Relaxed structures: Na3Cr3GeO8

A uniaxial stress strained Na3Cr3GeO8 along [010]. Positive strain is tensile. Indices refer to the conventional cell of the ordered crystal (P2/m). The atoms and the rest of the lattice relaxed, so that the only stress is the imposed one.

Na3Cr3GeO8 (P2/m), -2% uniaxial strain along [010], spin-polarized, relaxed in PBEsol (VASP):
{"group": "P2/m", "cell": {"a": 5.037, "b": 5.775, "c": 5.712, "beta": 107.67}, "sites": [["Cr", "1g", 0.5, 0, 0.5], ["Cr", "2k", 0, 0.2474, 0.5], ["Ge", "1h", 0.5, 0.5, 0.5], ["Na", "1a", 0, 0, 0], ["Na", "2j", 0.5, 0.2628, 0], ["O", "2m", 0.2335, 0, 0.6999], ["O", "2n", 0.2419, 0.5, 0.6843], ["O", "4o", 0.2744, 0.2553, 0.3095]]}

Na3Cr3GeO8 (P2/m), -1% uniaxial strain along [010], spin-polarized, relaxed in PBEsol (VASP):
{"group": "P2/m", "cell": {"a": 5.025, "b": 5.834, "c": 5.704, "beta": 107.82}, "sites": [["Cr", "1g", 0.5, 0, 0.5], ["Cr", "2k", 0, 0.2473, 0.5], ["Ge", "1h", 0.5, 0.5, 0.5], ["Na", "1a", 0, 0, 0], ["Na", "2j", 0.5, 0.2631, 0], ["O", "2m", 0.233, 0, 0.6994], ["O", "2n", 0.2415, 0.5, 0.6837], ["O", "4o", 0.2747, 0.2552, 0.3098]]}

Na3Cr3GeO8 (P2/m), +1% uniaxial strain along [010], spin-polarized, relaxed in PBEsol (VASP):
{"group": "P2/m", "cell": {"a": 5.001, "b": 5.952, "c": 5.69, "beta": 108.06}, "sites": [["Cr", "1g", 0.5, 0, 0.5], ["Cr", "2k", 0, 0.247, 0.5], ["Ge", "1h", 0.5, 0.5, 0.5], ["Na", "1a", 0, 0, 0], ["Na", "2j", 0.5, 0.2638, 0], ["O", "2m", 0.232, 0, 0.6984], ["O", "2n", 0.2408, 0.5, 0.6825], ["O", "4o", 0.2751, 0.2547, 0.3104]]}

Na3Cr3GeO8 (P2/m), +2% uniaxial strain along [010], spin-polarized, relaxed in PBEsol (VASP):
{"group": "P2/m", "cell": {"a": 4.989, "b": 6.01, "c": 5.683, "beta": 108.16}, "sites": [["Cr", "1g", 0.5, 0, 0.5], ["Cr", "2k", 0, 0.2468, 0.5], ["Ge", "1h", 0.5, 0.5, 0.5], ["Na", "1a", 0, 0, 0], ["Na", "2j", 0.5, 0.2642, 0], ["O", "2m", 0.2315, 0, 0.6979], ["O", "2n", 0.2404, 0.5, 0.6819], ["O", "4o", 0.2753, 0.2545, 0.3106]]}

Na3Cr3GeO8 (P2/m), +2% uniaxial strain along [010], other dimensions held, spin-polarized, relaxed in PBEsol (VASP):
{"group": "P2/m", "cell": {"a": 5.013, "b": 6.01, "c": 5.697, "beta": 107.95}, "sites": [["Cr", "1g", 0.5, 0, 0.5], ["Cr", "2k", 0, 0.247, 0.5], ["Ge", "1h", 0.5, 0.5, 0.5], ["Na", "1a", 0, 0, 0], ["Na", "2j", 0.5, 0.2642, 0], ["O", "2m", 0.2306, 0, 0.6968], ["O", "2n", 0.24, 0.5, 0.6812], ["O", "4o", 0.2762, 0.2544, 0.3116]]}
